Relaxed structures: Bi2O3

Hydrostatic pressure was applied to Bi2O3. The atoms and the lattice relaxed at each pressure.

Bi2O3 (P21/c), at 5 GPa, relaxed in r2SCAN:
{"group": "P2_1/c", "cell": {"a": 5.832, "b": 7.863, "c": 7.346, "beta": 112.61}, "sites": [["Bi", "4e", 0.0202, 0.1912, 0.3656], ["Bi", "4e", 0.4597, 0.5493, 0.7244], ["O", "4e", 0.2286, 0.5339, 0.987], ["O", "4e", 0.2656, 0.5489, 0.3762], ["O", "4e", 0.2744, 0.2019, 0.2061]]}

Bi2O3 (P21/c), at 5 GPa, relaxed in PBEsol:
{"group": "P2_1/c", "cell": {"a": 5.81, "b": 7.799, "c": 7.277, "beta": 112.13}, "sites": [["Bi", "4e", 0.0181, 0.1947, 0.3683], ["Bi", "4e", 0.4596, 0.5502, 0.7256], ["O", "4e", 0.2275, 0.5365, 0.9835], ["O", "4e", 0.2636, 0.55, 0.3781], ["O", "4e", 0.274, 0.2054, 0.2048]]}

Bi2O3 (P21/c), at 10 GPa, relaxed in r2SCAN:
{"group": "P2_1/c", "cell": {"a": 5.817, "b": 7.627, "c": 7.233, "beta": 112.54}, "sites": [["Bi", "4e", 0.0174, 0.1972, 0.3659], ["Bi", "4e", 0.4602, 0.5547, 0.7259], ["O", "4e", 0.2264, 0.5377, 0.9848], ["O", "4e", 0.2666, 0.5483, 0.378], ["O", "4e", 0.27, 0.2015, 0.2036]]}

Bi2O3 (P21/c), at 10 GPa, relaxed in PBEsol:
{"group": "P2_1/c", "cell": {"a": 5.802, "b": 7.561, "c": 7.173, "beta": 112.15}, "sites": [["Bi", "4e", 0.0153, 0.2007, 0.3672], ["Bi", "4e", 0.4607, 0.5557, 0.7276], ["O", "4e", 0.2257, 0.5403, 0.9815], ["O", "4e", 0.2642, 0.5483, 0.3797], ["O", "4e", 0.2689, 0.2033, 0.2019]]}

Bi2O3 (P21/c), at 15 GPa, relaxed in r2SCAN:
{"group": "P2_1/c", "cell": {"a": 5.821, "b": 7.421, "c": 7.146, "beta": 112.64}, "sites": [["Bi", "4e", 0.0151, 0.2026, 0.3649], ["Bi", "4e", 0.4617, 0.5597, 0.7278], ["O", "4e", 0.2247, 0.541, 0.9834], ["O", "4e", 0.265, 0.1991, 0.2013], ["O", "4e", 0.268, 0.5473, 0.3795]]}

Bi2O3 (P21/c), at 15 GPa, relaxed in PBEsol:
{"group": "P2_1/c", "cell": {"a": 5.82, "b": 7.339, "c": 7.093, "beta": 112.39}, "sites": [["Bi", "4e", 0.0129, 0.2067, 0.3651], ["Bi", "4e", 0.4632, 0.5614, 0.73], ["O", "4e", 0.2241, 0.5438, 0.9805], ["O", "4e", 0.2627, 0.1994, 0.1993], ["O", "4e", 0.266, 0.5463, 0.3811]]}
